Relaxed structures: Co5Pt3Pd2

The amount of Au in Co5Pt3Pd2 was varied, by putting it in place of one Co atom (next to 4 Co, 4 Pd and 4 Pt) in cells of 20 and 10 atoms. In each cell the atoms and the lattice relaxed.

Co5Pt3Pd2 (P4/mmm), spin-polarized, relaxed in r2SCAN:
{"group": "P4/mmm", "cell": {"a": 2.664, "c": 18.702}, "sites": [["Co", "1b", 0, 0, 0.5], ["Co", "2g", 0, 0, 0.1003], ["Co", "2g", 0, 0, 0.3005], ["Pd", "2h", 0.5, 0.5, 0.4006], ["Pt", "1c", 0.5, 0.5, 0], ["Pt", "2h", 0.5, 0.5, 0.2008]]}

Au substituting for Co (next to 4 Co, 4 Pd and 4 Pt) in Co5Pt3Pd2 (P4/mmm), 10% Au, spin-polarized, relaxed in r2SCAN (doubtful: the cells may be in different spin or electronic states, so their differences needn't come from the stated change):
20
Lattice="-2.703 2.703 0 -2.703 -2.703 0 2.703 0 18.6851" pbc="T T T"
Pt -1.352 -1.352 0.07
Pt -1.352 1.352 0.07
Co -2.703 0 1.906
Co 0 0 1.905
Pt -1.352 -1.352 3.75
Pt -1.352 1.352 3.75
Co -2.703 0 5.585
Co 0 0 5.574
Pd -1.352 -1.352 7.418
Pd -1.352 1.352 7.418
Co -2.703 0 9.24
Co 0 0 9.254
Pd -1.352 -1.352 11.034
Pd -1.352 1.352 11.034
Au 0 0 13.039
Co -2.703 0 13.107
Pt -1.352 -1.352 15.1
Pt -1.352 1.352 15.1
Co -2.703 0 16.923
Co 0 0 16.889

Au substituting for Co (next to 4 Co, 4 Pd and 4 Pt) in Co5Pt3Pd2 (P4/mmm), 20% Au, spin-polarized, relaxed in r2SCAN:
10
Lattice="2.6988 0 0 0 2.6988 0 0 0 19.0624" pbc="T T T"
Pt 1.349 1.349 0.135
Co 0 0 1.97
Pt 1.349 1.349 3.829
Co 0 0 5.668
Pd 1.349 1.349 7.506
Co 0 0 9.356
Pd 1.349 1.349 11.128
Au 0 0 13.316
Pt 1.349 1.349 15.552
Co 0 0 17.321
